Relaxed structures from a DFT study of Gd on Al's site in AlN (P63mc); neutral

They can include metastable forms, forms that only their symmetry keeps from distorting, and reference structures, such as a clean host or a free molecule. Many lattices were held, and may come from another functional.

A supercell with the defect (35 Al, 1 Gd and 36 N atoms), relaxed in r2SCAN:
72
Lattice="9.3154 0 0 4.6577 8.0673 0 0 0 9.952" pbc="T T T"
Al 3.147 1.779 0.006
Al 6.164 1.779 0.006
Al 4.655 4.484 0.008
Al 7.753 4.531 0.006
Al 10.874 4.531 0.006
Al 6.244 7.143 0.006
Al 12.382 7.143 0.006
N 3.093 1.79 1.913
N 6.218 1.79 1.913
N 4.655 4.484 1.902
N 7.77 4.478 1.913
N 10.856 4.478 1.913
N 6.207 7.184 1.913
N 9.313 7.173 1.899
N 12.419 7.184 1.913
N 9.313 1.795 2.212
Al 4.655 0.894 2.493
Al 3.102 3.587 2.493
Al 6.209 3.587 2.493
Al 4.655 6.278 2.493
Al 7.765 6.279 2.493
Al 10.862 6.279 2.493
Al 1.573 0.886 2.593
Al 7.738 0.886 2.593
Al 9.313 3.614 2.593
N 4.655 0.895 4.384
N 3.107 3.59 4.386
N 6.204 3.59 4.386
N 4.655 6.273 4.386
N 7.764 6.279 4.384
N 10.862 6.279 4.384
N 1.574 0.885 4.473
N 7.737 0.885 4.473
N 9.313 3.615 4.473
Al 3.124 1.804 4.991
Al 6.187 1.804 4.991
Al 9.313 1.795 4.997
Al 4.655 4.484 4.987
Al 7.742 4.498 4.991
Al 10.884 4.498 4.991
Al 6.211 7.15 4.991
Al 9.313 7.173 4.985
Al 12.416 7.15 4.991
N 3.128 1.812 6.866
N 6.182 1.812 6.866
N 9.313 1.795 6.947
N 4.655 4.484 6.889
N 7.733 4.498 6.866
N 10.893 4.498 6.866
N 6.206 7.143 6.866
N 12.42 7.143 6.866
N 9.313 7.173 6.886
Al 1.602 0.869 7.414
Al 7.709 0.869 7.414
Al 9.313 3.648 7.414
Al 4.655 0.901 7.481
Al 3.105 3.589 7.475
Al 6.206 3.589 7.475
Al 4.655 6.275 7.475
Al 7.759 6.276 7.481
Al 10.867 6.276 7.481
N 1.775 0.769 9.263
N 7.536 0.769 9.263
N 9.313 3.847 9.262
N 4.655 0.895 9.372
N 3.096 3.584 9.381
N 6.215 3.584 9.381
N 4.655 6.285 9.381
N 7.764 6.279 9.372
N 10.862 6.279 9.372
Gd 9.313 1.795 9.943
Al 9.313 7.173 9.95

A supercell with the defect (95 Al, 1 Gd and 96 N atoms), relaxed in r2SCAN:
192
Lattice="12.4205 0 0 6.2102 10.7565 0 0 0 14.928" pbc="T T T"
Al 3.175 1.775 0.001
Al 6.21 1.798 0.015
Al 9.245 1.774 0.001
Al 4.658 4.482 0.007
Al 7.763 4.482 0.006
Al 10.85 4.552 0.001
Al 13.992 4.551 0.001
Al 6.21 7.171 0.006
Al 9.311 7.168 0.014
Al 12.42 7.178 0.001
Al 15.53 7.168 0.015
Al 7.814 9.809 0
Al 17.026 9.809 0.001
Al 10.874 9.856 0.001
Al 13.966 9.856 0.001
N 3.102 1.788 1.908
N 6.21 1.795 1.914
N 9.318 1.788 1.908
N 4.655 4.48 1.907
N 7.765 4.48 1.907
N 10.873 4.481 1.908
N 13.968 4.481 1.908
N 6.21 7.174 1.907
N 9.313 7.169 1.913
N 12.42 7.169 1.906
N 15.528 7.169 1.914
N 7.764 9.865 1.908
N 10.866 9.86 1.905
N 13.974 9.86 1.905
N 17.076 9.864 1.908
N 12.42 1.792 2.188
Al 4.66 0.895 2.501
Al 7.76 0.895 2.501
Al 3.102 3.584 2.499
Al 6.21 3.587 2.497
Al 9.319 3.583 2.499
Al 4.659 6.274 2.497
Al 7.762 6.274 2.497
Al 10.868 6.278 2.501
Al 13.973 6.278 2.501
Al 6.21 8.968 2.499
Al 9.318 8.962 2.501
Al 12.42 8.964 2.492
Al 15.523 8.962 2.501
Al 1.579 0.881 2.576
Al 10.842 0.881 2.576
Al 12.421 3.616 2.576
N 4.66 0.897 4.398
N 7.761 0.897 4.398
N 3.103 3.585 4.402
N 6.211 3.587 4.394
N 9.318 3.584 4.402
N 4.659 6.275 4.394
N 7.762 6.275 4.394
N 10.867 6.277 4.398
N 13.975 6.277 4.398
N 6.211 8.967 4.402
N 9.316 8.962 4.398
N 12.421 8.964 4.39
N 15.525 8.962 4.398
N 1.58 0.881 4.455
N 10.841 0.881 4.455
N 12.421 3.617 4.455
Al 3.117 1.794 5.01
Al 6.21 1.794 4.984
Al 9.303 1.794 5.01
Al 12.42 1.793 4.967
Al 4.659 4.483 4.983
Al 7.762 4.483 4.983
Al 10.861 4.492 5.01
Al 13.98 4.492 5.01
Al 6.21 7.17 4.983
Al 9.314 7.17 4.984
Al 12.42 7.173 4.984
Al 15.527 7.17 4.984
Al 7.767 9.849 5.01
Al 17.073 9.849 5.01
Al 10.869 9.859 4.984
Al 13.971 9.859 4.984
N 3.11 1.795 6.902
N 6.21 1.794 6.88
N 9.31 1.794 6.902
N 12.42 1.792 6.883
N 4.66 4.483 6.879
N 7.76 4.483 6.879
N 10.863 4.485 6.902
N 13.977 4.485 6.902
N 6.21 7.167 6.879
N 9.313 7.17 6.88
N 12.42 7.173 6.88
N 15.527 7.17 6.88
N 7.763 9.854 6.901
N 10.869 9.859 6.879
N 13.971 9.859 6.879
N 17.077 9.854 6.902
Al 1.548 0.899 7.476
Al 4.663 0.893 7.472
Al 7.757 0.893 7.472
Al 10.872 0.899 7.476
Al 3.113 3.59 7.475
Al 6.21 3.587 7.471
Al 9.308 3.59 7.475
Al 12.421 3.58 7.476
Al 4.659 6.274 7.471
Al 7.762 6.274 7.471
Al 10.868 6.281 7.472
Al 13.973 6.281 7.472
Al 6.21 8.955 7.475
Al 9.321 8.961 7.472
Al 12.42 8.964 7.472
Al 15.52 8.961 7.472
N 1.549 0.899 9.383
N 4.664 0.892 9.364
N 7.757 0.892 9.364
N 10.872 0.899 9.383
N 3.114 3.591 9.362
N 6.211 3.587 9.368
N 9.307 3.591 9.362
N 12.421 3.582 9.384
N 4.659 6.275 9.368
N 7.762 6.275 9.368
N 10.869 6.283 9.364
N 13.972 6.283 9.364
N 6.211 8.955 9.362
N 9.323 8.961 9.364
N 12.421 8.964 9.369
N 15.519 8.961 9.364
Al 3.117 1.798 9.94
Al 9.303 1.798 9.94
Al 10.857 4.489 9.94
Al 13.984 4.489 9.94
Al 7.764 9.847 9.94
Al 17.077 9.847 9.94
Al 6.21 1.794 9.956
Al 12.42 1.793 9.989
Al 4.661 4.484 9.961
Al 7.76 4.484 9.961
Al 6.21 7.168 9.961
Al 9.315 7.171 9.956
Al 12.42 7.172 9.959
Al 15.526 7.171 9.956
Al 10.869 9.859 9.959
Al 13.971 9.859 9.959
N 3.131 1.804 11.825
N 6.21 1.797 11.849
N 9.288 1.804 11.824
N 10.844 4.498 11.825
N 13.996 4.498 11.825
N 9.311 7.168 11.849
N 15.529 7.168 11.849
N 7.765 9.831 11.825
N 17.074 9.831 11.824
N 12.42 1.792 11.934
N 4.661 4.484 11.86
N 7.759 4.484 11.86
N 6.21 7.167 11.86
N 12.42 7.17 11.857
N 10.867 9.86 11.857
N 13.972 9.86 11.857
Al 1.616 0.86 12.394
Al 4.667 0.898 12.443
Al 7.753 0.898 12.443
Al 10.805 0.86 12.393
Al 3.106 3.586 12.435
Al 6.21 3.585 12.446
Al 9.314 3.586 12.435
Al 12.421 3.658 12.394
Al 4.657 6.275 12.446
Al 7.763 6.275 12.446
Al 10.862 6.282 12.444
Al 13.979 6.282 12.443
Al 6.21 8.963 12.435
Al 9.319 8.955 12.444
Al 12.42 8.964 12.448
Al 15.522 8.955 12.443
N 1.799 0.755 14.242
N 10.622 0.755 14.241
N 12.421 3.869 14.242
N 4.705 0.892 14.341
N 7.716 0.891 14.341
N 3.098 3.582 14.346
N 6.211 3.588 14.348
N 9.324 3.581 14.346
N 4.66 6.274 14.348
N 7.761 6.274 14.348
N 10.849 6.317 14.341
N 13.992 6.318 14.341
N 9.343 8.926 14.341
N 15.498 8.926 14.341
N 6.21 8.974 14.346
N 12.42 8.964 14.344
Gd 12.419 1.791 14.893

A supercell with the defect (35 Al, 1 Gd and 36 N atoms), relaxed in HSE06 with r2SCAN's correction to the forces for the k-mesh:
72
Lattice="9.3133 0 0 4.6567 8.0656 0 0 0 9.9491" pbc="T T T"
Al 3.148 1.776 0.002
Al 6.165 1.776 0.001
Al 4.657 4.481 0.003
Al 7.754 4.527 0.001
Al 10.873 4.527 0.001
Al 6.245 7.14 0.001
Al 12.382 7.14 0.001
N 3.092 1.785 1.908
N 6.215 1.785 1.908
N 4.654 4.479 1.896
N 7.767 4.473 1.908
N 10.854 4.473 1.908
N 6.206 7.178 1.908
N 9.311 7.167 1.895
N 12.416 7.178 1.908
N 9.311 1.79 2.192
Al 4.656 0.892 2.488
Al 3.104 3.584 2.487
Al 6.209 3.584 2.487
Al 4.656 6.274 2.487
Al 7.765 6.275 2.488
Al 10.862 6.275 2.488
Al 1.573 0.883 2.584
Al 7.739 0.884 2.584
Al 9.313 3.61 2.584
N 4.659 0.894 4.379
N 3.111 3.589 4.38
N 6.208 3.589 4.38
N 4.659 6.271 4.38
N 7.767 6.277 4.379
N 10.865 6.277 4.379
N 1.577 0.886 4.465
N 7.741 0.886 4.465
N 9.316 3.612 4.465
Al 3.125 1.802 4.985
Al 6.188 1.802 4.985
Al 9.313 1.793 4.991
Al 4.657 4.481 4.98
Al 7.743 4.495 4.985
Al 10.884 4.495 4.985
Al 6.212 7.147 4.985
Al 12.415 7.147 4.985
Al 9.313 7.17 4.979
N 3.127 1.806 6.86
N 6.181 1.806 6.86
N 9.311 1.79 6.94
N 4.654 4.479 6.882
N 7.732 4.492 6.86
N 10.89 4.492 6.86
N 6.205 7.137 6.86
N 12.417 7.137 6.86
N 9.311 7.167 6.879
Al 1.603 0.866 7.409
Al 7.71 0.866 7.409
Al 9.313 3.644 7.409
Al 4.656 0.898 7.473
Al 3.106 3.586 7.468
Al 6.207 3.586 7.468
Al 4.656 6.271 7.468
Al 7.759 6.272 7.473
Al 10.867 6.272 7.473
N 1.772 0.773 9.26
N 7.546 0.773 9.26
N 9.316 3.838 9.259
N 4.659 0.895 9.365
N 3.1 3.583 9.374
N 6.218 3.583 9.374
N 4.659 6.284 9.374
N 7.767 6.277 9.365
N 10.865 6.277 9.365
Gd 9.313 1.793 9.931
Al 9.313 7.17 9.942

A supercell with the defect (35 Al, 1 Gd and 36 N atoms), relaxed in PBEsol with r2SCAN's correction to the forces for the k-mesh:
72
Lattice="9.3391 0 0 4.6695 8.0879 0 0 0 9.9644" pbc="T T T"
Al 3.155 1.783 0.002
Al 6.183 1.783 0.002
Al 4.67 4.494 0.002
Al 7.774 4.538 0.002
Al 10.905 4.537 0.002
Al 6.26 7.16 0.002
Al 12.418 7.16 0.002
N 3.101 1.79 1.912
N 6.233 1.79 1.912
N 4.667 4.491 1.9
N 7.789 4.485 1.912
N 10.884 4.485 1.912
N 6.222 7.198 1.912
N 9.336 7.187 1.898
N 12.45 7.197 1.912
N 9.336 1.795 2.202
Al 4.669 0.894 2.49
Al 3.112 3.594 2.49
Al 6.226 3.594 2.49
Al 4.669 6.291 2.49
Al 7.786 6.292 2.49
Al 10.891 6.293 2.49
Al 1.579 0.885 2.588
Al 7.759 0.885 2.588
Al 9.339 3.621 2.588
N 4.672 0.897 4.385
N 3.12 3.6 4.387
N 6.225 3.599 4.387
N 4.672 6.288 4.387
N 7.789 6.295 4.385
N 10.894 6.295 4.385
N 1.583 0.888 4.474
N 7.762 0.888 4.474
N 9.342 3.624 4.474
Al 3.135 1.807 4.991
Al 6.204 1.807 4.991
Al 9.339 1.798 4.994
Al 4.67 4.494 4.988
Al 7.763 4.508 4.992
Al 10.915 4.508 4.991
Al 6.229 7.166 4.991
Al 9.339 7.189 4.986
Al 12.45 7.166 4.991
N 3.136 1.812 6.872
N 6.197 1.812 6.872
N 9.336 1.795 6.948
N 4.667 4.491 6.894
N 7.752 4.505 6.872
N 10.921 4.505 6.871
N 6.221 7.156 6.872
N 9.336 7.187 6.892
N 12.451 7.156 6.871
Al 1.606 0.87 7.415
Al 7.732 0.87 7.415
Al 9.339 3.652 7.415
Al 4.669 0.9 7.486
Al 3.115 3.596 7.48
Al 6.224 3.595 7.48
Al 4.669 6.288 7.479
Al 7.78 6.289 7.486
Al 10.897 6.289 7.486
N 1.778 0.775 9.271
N 7.566 0.775 9.271
N 9.342 3.85 9.271
N 4.672 0.897 9.381
N 3.11 3.593 9.39
N 6.235 3.593 9.39
N 4.672 6.301 9.39
N 7.788 6.295 9.381
N 10.895 6.295 9.381
Gd 9.339 1.797 9.949
Al 9.339 7.189 9.957
